Orthorhombic ScLuTa2O8 from first principles

This crystal was derived from ScAlTa2O8 (Imm2; itself made from AlTaO4 by substitution) by replacing Al by Lu.

The geometry is from PBE (VASP, 520 eV cutoff) under symmetry constraints. Single-point runs followed with the hybrid HSE06 (VASP). Values from the machine-learned potential SevenNet-0 follow a separate relaxation.

Computing times, on virtual CPUs of a shared server
Method | k-points | One run
PBE (VASP) | 6×6×6 | 3.1 min on 2 CPUs
LAK (VASP) | 6×6×6 | 5.3 min on 4 CPUs
HSE06 (VASP) | 3×3×3 | 8.3 min on 12 CPUs
SevenNet-0 | n/a | under 1 s on 1 CPU
One run is the wall time to compute the 12-atom cell from scratch, at fixed geometry with those k-points, plus any analysis of its bands, orbitals and charges, which differs between methods.

The HSE06 k-mesh misses a band edge, which was reached by a step of 0.10 eV along the PBE bands. PBE (VASP): With the Lu_3 pseudopotential, Lu's bonds to O and F come out up to about 1% shorter than in all-electron runs with the same functional, and volumes up to 4% smaller.

Property | Method and value
Band gap (eV) | PBE gives 3.18, HSE06 gives 4.67
Formation energy (eV/atom) | PBE gives −3.212
Volume per atom (Å³) | PBE gives 12.56, SevenNet-0 gives 12.57
Bulk modulus (GPa) | SevenNet-0 gives 184
Harmonic-mean electron mass (m_e) | PBE gives 1.003
Harmonic-mean hole mass (m_e) | PBE gives 2.25

In PBE the gap is indirect; the valence edge is mainly O p; the conduction edge is mainly Ta d.

At 0 K, SevenNet-0 finds no imaginary vibration at the zone centre.

The crystal is orthorhombic (Imm2). Its primitive cell in extended XYZ format, in Å:
12
Lattice="3.4138 -3.435 -3.2121 -3.4138 3.435 -3.2121 3.4138 3.435 3.2121" pbc="T T T"
O 0 4.792 -1.521
O 3.414 1.288 -1.715
O 2.048 3.435 0.123
O 5.497 0 -0.152
O 1.366 0 -3.089
O 1.331 0 -0.152
O 3.414 -1.288 -1.715
O 0 2.078 -1.521
Lu 0 0 -4.818
Sc 3.414 0 -0.019
Ta 0 0 -1.545
Ta 3.414 0 -3.148

Lu has 6 O at 2.15 to 2.21 Å; Sc has 6 O at 2.09 to 2.18 Å; Ta has 6 O at 1.93 to 2.09 Å.